Relaxed structures: GaAlN2

One point defect at a time was put into GaAlN2: N vacancy (next to 3 Al and 1 Ga); Ga-on-Al antisite. The perfect cell has 28 atoms. Its lattice was held, and the atoms relaxed.

A neutral N vacancy (next to 3 Al and 1 Ga) in GaAlN2 (R3m), 28-atom cell, spin-polarized, relaxed in r2SCAN:
{"group": "R3", "cell": {"a": 8.296, "c": 15.36}, "sites": [["Al", "3a", 0, 0, 0.9288], ["Al", "9b", 0.0485, 0.8096, 0.5959], ["Al", "9b", 0.1441, 0.4303, 0.9271], ["Ga", "3a", 0, 0, 0.425], ["Ga", "9b", 0.049, 0.8093, 0.0958], ["Ga", "9b", 0.1441, 0.4273, 0.4287], ["N", "3a", 0, 0, 0.8063], ["N", "9b", 0.0478, 0.8083, 0.4747], ["N", "9b", 0.0498, 0.8095, 0.9681], ["N", "9b", 0.1422, 0.427, 0.8049], ["N", "9b", 0.1431, 0.4262, 0.3012]]}

A neutral N vacancy (next to 3 Al and 1 Ga) in GaAlN2 (R3m), 28-atom cell, spin-polarized, relaxed in PBEsol:
{"group": "R3", "cell": {"a": 8.304, "c": 15.369}, "sites": [["Al", "3a", 0, 0, 0.071], ["Al", "9b", 0.0473, 0.2369, 0.739], ["Al", "9b", 0.1428, 0.7148, 0.0709], ["Ga", "3a", 0, 0, 0.5756], ["Ga", "9b", 0.0496, 0.2391, 0.2381], ["Ga", "9b", 0.1428, 0.7155, 0.5708], ["N", "3a", 0, 0, 0.1939], ["N", "9b", 0.0485, 0.2392, 0.8615], ["N", "9b", 0.0496, 0.2399, 0.3655], ["N", "9b", 0.1422, 0.7144, 0.1928], ["N", "9b", 0.1427, 0.716, 0.6983]]}

A neutral Ga-on-Al antisite in GaAlN2 (R3m), 28-atom cell, relaxed in r2SCAN:
{"group": "R3", "cell": {"a": 8.296, "c": 15.36}, "sites": [["Al", "9b", 0.0469, 0.8099, 0.8812], ["Al", "9b", 0.143, 0.4296, 0.2145], ["Ga", "3a", 0, 0, 0.2145], ["Ga", "3a", 0, 0, 0.7141], ["Ga", "9b", 0.0476, 0.8088, 0.3813], ["Ga", "9b", 0.1418, 0.4275, 0.7136], ["N", "3a", 0, 0, 0.0885], ["N", "3a", 0, 0, 0.5867], ["N", "9b", 0.0483, 0.8102, 0.7588], ["N", "9b", 0.0489, 0.8046, 0.2545], ["N", "9b", 0.1421, 0.4285, 0.5863], ["N", "9b", 0.143, 0.4288, 0.0919]]}

A neutral Ga-on-Al antisite in GaAlN2 (R3m), 28-atom cell, relaxed in PBEsol:
{"group": "R3", "cell": {"a": 8.304, "c": 15.369}, "sites": [["Al", "9b", 0.0468, 0.2371, 0.4522], ["Al", "9b", 0.1433, 0.7136, 0.7854], ["Ga", "3a", 0, 0, 0.2859], ["Ga", "3a", 0, 0, 0.7855], ["Ga", "9b", 0.0476, 0.2391, 0.9531], ["Ga", "9b", 0.1422, 0.7143, 0.2854], ["N", "3a", 0, 0, 0.4131], ["N", "3a", 0, 0, 0.9114], ["N", "9b", 0.047, 0.2382, 0.0802], ["N", "9b", 0.0476, 0.2379, 0.5749], ["N", "9b", 0.1382, 0.7155, 0.4121], ["N", "9b", 0.1435, 0.715, 0.908]]}
